Relaxed structures: Cd3Zn3S5Se

In Cd3Zn3S5Se, every Zn atom was replaced by Be, Mg, Cu or Hg. Each began in the structure of Cd3Zn3S5Se, and the atoms and the lattice relaxed within its symmetry.

Cd3Zn3S5Se (Cm), relaxed in PBEsol (VASP):
{"group": "Cm", "cell": {"a": 19.731, "b": 3.977, "c": 6.924, "beta": 96.8}, "sites": [["Cd", "2a", 0.0001, 0, 0.9953], ["Cd", "2a", 0.0006, 0.5, 0.5052], ["Cd", "2a", 0.3337, 0.5, 0.2758], ["S", "2a", 0.0467, 0, 0.3485], ["S", "2a", 0.0517, 0.5, 0.85], ["S", "2a", 0.2085, 0, 0.7356], ["S", "2a", 0.3704, 0.5, 0.9377], ["S", "2a", 0.3733, 0, 0.4794], ["Se", "2a", 0.2011, 0.5, 0.2338], ["Zn", "2a", 0.1651, 0, 0.4012], ["Zn", "2a", 0.1698, 0.5, 0.878], ["Zn", "2a", 0.3291, 0, 0.7764]]}
